Relaxed structures: MgZrInC

In MgZrInC, every Zr atom was replaced by Sc, Ti, Hf or Ta. Each began in the structure of MgZrInC, and the atoms and the lattice relaxed within its symmetry.

MgScInC (P-6m2), relaxed in PBEsol (VASP):
{"group": "P-6m2", "cell": {"a": 3.361, "c": 15.036}, "sites": [["C", "2g", 0, 0, 0.2536], ["In", "1d", "1/3", "2/3", 0.5], ["In", "1e", "2/3", "1/3", 0], ["Mg", "2h", "1/3", "2/3", 0.1756], ["Sc", "2i", "2/3", "1/3", 0.3199]]}

MgTiInC (P-6m2), relaxed in PBEsol (VASP):
{"group": "P-6m2", "cell": {"a": 3.201, "c": 14.392}, "sites": [["C", "2g", 0, 0, 0.2694], ["In", "1d", "1/3", "2/3", 0.5], ["In", "1e", "2/3", "1/3", 0], ["Mg", "2h", "1/3", "2/3", 0.1762], ["Ti", "2i", "2/3", "1/3", 0.332]]}

MgHfInC (P-6m2), relaxed in PBEsol (VASP):
{"group": "P-6m2", "cell": {"a": 3.324, "c": 14.731}, "sites": [["C", "2g", 0, 0, 0.2608], ["Hf", "2i", "2/3", "1/3", 0.3299], ["In", "1d", "1/3", "2/3", 0.5], ["In", "1e", "2/3", "1/3", 0], ["Mg", "2h", "1/3", "2/3", 0.1718]]}

MgTaInC (P-6m2), relaxed in PBEsol (VASP):
{"group": "P-6m2", "cell": {"a": 3.207, "c": 14.516}, "sites": [["C", "2g", 0, 0, 0.2626], ["In", "1d", "1/3", "2/3", 0.5], ["In", "1e", "2/3", "1/3", 0], ["Mg", "2h", "1/3", "2/3", 0.1714], ["Ta", "2i", "2/3", "1/3", 0.3346]]}

MgTiInC (P-6m2), held on the lattice of MgZrInC, relaxed in r2SCAN (VASP):
{"group": "P-6m2", "cell": {"a": 3.378, "c": 14.892}, "sites": [["C", "2g", 0, 0, 0.2732], ["In", "1d", "1/3", "2/3", 0.5], ["In", "1e", "2/3", "1/3", 0], ["Mg", "2h", "1/3", "2/3", 0.1818], ["Ti", "2i", "2/3", "1/3", 0.3312]]}

MgTiInC (P-6m2), held on the lattice of MgZrInC, relaxed in PBEsol (VASP):
{"group": "P-6m2", "cell": {"a": 3.356, "c": 14.781}, "sites": [["C", "2g", 0, 0, 0.2748], ["In", "1d", "1/3", "2/3", 0.5], ["In", "1e", "2/3", "1/3", 0], ["Mg", "2h", "1/3", "2/3", 0.1829], ["Ti", "2i", "2/3", "1/3", 0.3325]]}
